Computed properties of Pd2InGa (P4/mmm)

Pd2InGa was modelled from Pd2InAl (P4/mmm) by replacing Al by Ga.

Method
Our DFT code relaxed the cell in r2SCAN, with our DFT code's soft PAW datasets, plane waves to 500 eV, Gaussian smearing of 0.1 eV. A copy was also relaxed with the hybrid HSE06 (our DFT code).

Computing times, on virtual CPUs of a shared Intel Xeon server
Method | k-points | One run
r2SCAN (our DFT code) | 11×11×5 | 36 s on 1 CPU
LAK (VASP) | 11×11×5 | not given
HSE06 (our DFT code) | 9×9×4 | 43 s on 2 CPUs
One run is the wall time to compute the 4-atom cell from scratch, at fixed geometry with those k-points, plus any analysis of its bands, orbitals and charges, which differs between methods.

The plasma energy is the unscreened one, from the bands' slopes on the Fermi surface, which was sampled on a fine grid of its own, and not on the k-mesh. It is not the plasmon's energy, which is shifted by transitions between bands. Among metals that have been measured, Drude fits to optical data mostly come within 10% of such values for simple and noble metals. They are up to about 40% lower for transition metals and their compounds, and lower still for strongly correlated ones. The mean over directions is a root mean square. The resistivity is only the part that phonons cause in a perfect, ordered crystal, by the Boltzmann equation with harmonic phonons and no thermal expansion. In tests, half of 74 compounds measured 1.1 to 2 times r2SCAN's value, or 1.2 to 2.1 times PBEsol's, in part from their defects. A quarter measured more, carbides often several times as much, and a few about a third less than was computed. The mean over directions is the inverse of the mean conductivity, and is near a polycrystal's value. HSE06 tends to make a metal's bands too wide and its moments too large, so a GGA is often nearer to measurement.

Properties
Property | r2SCAN | HSE06
Formation energy (eV/atom) | −0.568 | −0.732
Volume per atom (Å³) | 15.99 | 16.03
Resistivity from phonons at 300 K (mean over directions), in μΩ cm | 16.5 | n/a
Drude plasma energy (mean over directions), in eV | 7.33 | n/a

It has no band gap in r2SCAN. It has none in HSE06 either. LAK in the program VASP disagrees on the volume per atom, giving 17.18 Å³.

Stability
At 0 K, r2SCAN finds no imaginary vibration in a supercell of 128 atoms.

Structure
The crystal is tetragonal (P4/mmm). Its primitive cell in POSCAR format:
Pd2InGa
1.0
3.0953 0 0
0 3.0953 0
0 0 6.6768
Ga Pd In
1 2 1
Direct
0.5 0.5 0.5
0 0 0.2804
0 0 0.7196
0.5 0.5 0